Relaxed structures: HfZr3O8

In HfZr3O8, one O atom in 16 (site 5 of 6) was replaced by N or F. All runs used one cell of 24 atoms, in which the atoms and the lattice relaxed.

N substituting for O (site 5 of 6) in HfZr3O8 (Pmm2), 1 in 16, spin-polarized, relaxed in PBEsol (VASP):
24
Lattice="-3.6175 0 -5.1252 3.6175 0 -5.1252 0 -7.175 0" pbc="T T T"
Zr 0 -5.43 -10.215
Zr 0 -1.745 -10.215
N 0 -3.587 -8.691
O 0 0 -8.719
O -1.827 -5.393 -6.653
O 1.827 -5.393 -6.653
O -1.827 -1.782 -6.653
O 1.827 -1.782 -6.653
O 0 -3.587 -6.198
O 0 0 -6.203
Zr 0 -5.406 -5.143
Zr 0 -1.769 -5.143
O -1.785 -5.441 -4.09
O 1.785 -5.441 -4.09
O -1.785 -1.733 -4.09
O 1.785 -1.733 -4.09
O 0 -3.587 -3.612
O 0 0 -3.606
Zr -1.793 -3.587 -2.567
Zr 1.793 -3.587 -2.567
Hf -1.791 0 -2.579
Hf 1.791 0 -2.579
O 0 0 -1.08
O 0 -3.587 -0.916

F substituting for O (site 5 of 6) in HfZr3O8 (Pmm2), 1 in 16, relaxed in PBEsol (VASP):
24
Lattice="-3.4064 -0.055 -5.1365 3.4064 -0.055 -5.1365 0 -7.6926 -0.077" pbc="T T T"
F -0.013 -4.402 -8.655
O -0.013 -0.508 -8.611
Hf -1.71 -7.527 -7.704
Hf 1.683 -7.527 -7.704
Zr -1.799 -3.641 -7.591
Zr 1.772 -3.641 -7.591
O -1.7 -5.641 -6.781
O 1.673 -5.641 -6.781
O -1.739 -1.748 -6.672
O 1.712 -1.748 -6.672
O -0.013 -7.545 -6.222
O -0.013 -3.698 -6.221
Zr -0.013 -5.598 -5.246
Zr -0.013 -1.747 -5.176
O -1.756 -6.235 -4.268
O 1.729 -6.235 -4.268
O -1.752 -2.447 -4.201
O 1.725 -2.447 -4.201
O -0.013 -4.371 -3.515
O -0.013 -0.439 -3.488
O -0.013 -7.474 -1.123
O -0.013 -3.666 -0.998
Zr -0.013 -5.623 -0.187
Zr -0.013 -1.646 -0.048
